Trigonal Ir3AlB from first principles

Ir3AlB was modelled from Ir3InB (R-3m) by replacing In by Al.

How was it computed?
We optimised the atoms and lattice with plane-wave r2SCAN in VASP, keeping the symmetry. For comparison we relaxed it with PBEsol (Quantum ESPRESSO) and the machine-learned potential MACE-MPA-0.

Computing times, on virtual CPUs of a shared Intel Xeon server
Method | k-points | One run
r2SCAN (VASP) | 7×7×7 | not given
r2SCAN (GPAW) | 7×7×7 | 2.9 min on 8 CPUs
PBEsol (Quantum ESPRESSO) | 7×7×7 | not given
MACE-MPA-0 | n/a | under 1 s on 1 CPU
One run is the wall time to compute the 10-atom cell from scratch, at fixed geometry with those k-points, plus any analysis of its bands, orbitals and charges, which differs between methods.

The density of states is a broadened average over interpolated bands, and can be 20% or more from the value at the Fermi level itself.

Where are the atoms?
The crystal is trigonal (R-3m). Its primitive cell in JSON:
{"lattice_angstrom": [[2.7354, 1.5793, 5.2684], [-2.7354, 1.5793, 5.2684], [0.0, -3.1586, 5.2684]], "species": ["B", "B", "Al", "Al", "Ir", "Ir", "Ir", "Ir", "Ir", "Ir"], "fractional": [[0.3308, 0.3308, 0.3308], [0.6692, 0.6692, 0.6692], [0.1118, 0.1118, 0.1118], [0.8882, 0.8882, 0.8882], [0.5882, 0.0958, 0.5882], [0.4118, 0.9042, 0.4118], [0.5882, 0.5882, 0.0958], [0.4118, 0.4118, 0.9042], [0.0958, 0.5882, 0.5882], [0.9042, 0.4118, 0.4118]]}

What does the calculation predict?
Method | Formation energy (eV/atom) | Volume per atom (Å³) | Bulk modulus (GPa) | Density of states at E_F (states/eV per atom)
r2SCAN | −0.416 | 13.66 | n/a | 0.57
PBEsol | −0.354 | 13.41 | n/a | 0.62
MACE-MPA-0 | −0.413 | 13.85 | 228 | n/a

It has no band gap in r2SCAN, and the states at the Fermi level are mainly Ir d.

What is known of its stability?
At 0 K, MACE-MPA-0 finds it unstable, with imaginary vibration in a supercell of 80 atoms (down to 29i cm⁻¹).